Crystal record: Mo4IrRh3 (I4/mmm)

This crystal was built from MoIr (P4/mmm) by replacing 75% of the Ir by Rh in an ordered pattern.

Structure relaxed by r2SCAN in our DFT code. Relaxed separately: the hybrid HSE06 (our DFT code) and PBEsol (our DFT code).

Computing times, on virtual CPUs of a shared AMD EPYC server
Method | k-points | One run
r2SCAN (our DFT code) | 10×10×10 | 93 s on 1 CPU
PBEsol (our DFT code) | 10×10×10 | 58 s on 1 CPU
revTPSS (VASP) | 10×10×10 | not given
HSE06 (our DFT code) | 8×8×8 | 59 s on 8 CPUs
RPA@r2SCAN (VASP) | n/a | not given
One run is the wall time to compute the 8-atom cell from scratch, at fixed geometry with those k-points, plus any analysis of its bands, orbitals and charges, which differs between methods. The RPA's time for a cell covers about twenty starts of its program, on the primitive cell and several k-meshes, which count as one run.

HSE06 tends to make a metal's bands too wide and its moments too large, so a GGA is often nearer to measurement. The density of states is a broadened average over interpolated bands, and can be 20% or more from the value at the Fermi level itself. The k-mesh alone can make changes of about 3% in the density of states, so its trend here is hardly resolved.

data_Mo4IrRh3
_symmetry_space_group_name_H-M 'I4/mmm'
_symmetry_Int_Tables_number 139
_cell_length_a 5.468
_cell_length_b 5.468
_cell_length_c 7.787
_cell_angle_alpha 90
_cell_angle_beta 90
_cell_angle_gamma 90
loop_
_atom_site_label
_atom_site_fract_x
_atom_site_fract_y
_atom_site_fract_z
Mo1 0.25 0.25 0.25
Rh1 0 0 0.5
Rh2 0 0.5 0
Ir1 0 0 0

Property | r2SCAN | HSE06 | PBEsol
Formation energy (eV/atom) | −0.222 | −0.262 | −0.234
Volume per atom (Å³) | 14.55 | 14.31 | 14.33
Bulk modulus (GPa) | n/a | n/a | 309
Density of states within 0.4 eV of E_F (states/eV per atom) | 0.58 | 0.42 | 0.63
Shear modulus (GPa) | n/a | n/a | 171
Debye temperature from elasticity (K) | n/a | n/a | 498

It has no band gap in r2SCAN, and the states at the Fermi level are mainly Mo d and Rh d. It has none in HSE06 either.

At 0 K, r2SCAN finds no imaginary vibration at the zone centre. Its r2SCAN energy of mixing from MoIr and MoRh in the P4/mmm structure is −4 meV/atom. The RPA's numerical error is about 5 meV per atom in a crystal with a clear gap and 15 in one without, or at times three times that, so it doesn't resolve smaller differences. In RPA@r2SCAN (VASP), at the r2SCAN geometry, this crystal's formation energy from the elements is −0.240 eV/atom, and its energy of mixing from MoIr and MoRh in the P4/mmm structure is −25.4 meV/atom.